Relaxed structures: CoNi4Si10

A uniaxial stress strained CoNi4Si10 along [100]. Positive strain is tensile. Indices refer to the conventional cell of the ordered crystal (I4/mmm). On the cubic axes of the simpler crystal in which Co and Ni aren't told apart, [100] is of the type <110>. The atoms and the rest of the lattice relaxed, so that the only stress is the imposed one.

CoNi4Si10 (I4/mmm), -1% uniaxial strain along [100], relaxed in PBEsol (VASP):
{"group": "Immm", "cell": {"a": 3.765, "b": 3.796, "c": 26.932}, "sites": [["Co", "2c", 0, 0, 0.5], ["Ni", "4i", 0, 0, 0.1004], ["Ni", "4i", 0, 0, 0.3001], ["Si", "4j", 0, 0.5, 0.0489], ["Si", "4j", 0, 0.5, 0.1492], ["Si", "4j", 0, 0.5, 0.2502], ["Si", "4j", 0, 0.5, 0.3504], ["Si", "4j", 0, 0.5, 0.4515]]}

CoNi4Si10 (I4/mmm), -2% uniaxial strain along [100], relaxed in PBEsol (VASP):
{"group": "Immm", "cell": {"a": 3.727, "b": 3.787, "c": 27.192}, "sites": [["Co", "2c", 0, 0, 0.5], ["Ni", "4i", 0, 0, 0.1002], ["Ni", "4i", 0, 0, 0.3002], ["Si", "4j", 0, 0.5, 0.049], ["Si", "4j", 0, 0.5, 0.1487], ["Si", "4j", 0, 0.5, 0.2505], ["Si", "4j", 0, 0.5, 0.3503], ["Si", "4j", 0, 0.5, 0.4518]]}

CoNi4Si10 (I4/mmm), -3% uniaxial strain along [100], relaxed in PBEsol (VASP):
{"group": "Immm", "cell": {"a": 3.689, "b": 3.783, "c": 27.402}, "sites": [["Co", "2c", 0, 0, 0.5], ["Ni", "4i", 0, 0, 0.0999], ["Ni", "4i", 0, 0, 0.3003], ["Si", "4j", 0, 0.5, 0.0491], ["Si", "4j", 0, 0.5, 0.1483], ["Si", "4j", 0, 0.5, 0.2507], ["Si", "4j", 0, 0.5, 0.3502], ["Si", "4j", 0, 0.5, 0.4521]]}

CoNi4Si10 (I4/mmm), -3% uniaxial strain along [100], other dimensions held, relaxed in PBEsol (VASP):
{"group": "Immm", "cell": {"a": 3.689, "b": 3.803, "c": 26.685}, "sites": [["Co", "2c", 0, 0, 0.5], ["Ni", "4i", 0, 0, 0.1005], ["Ni", "4i", 0, 0, 0.3], ["Si", "4j", 0, 0.5, 0.0496], ["Si", "4j", 0, 0.5, 0.1486], ["Si", "4j", 0, 0.5, 0.2509], ["Si", "4j", 0, 0.5, 0.3496], ["Si", "4j", 0, 0.5, 0.4519]]}
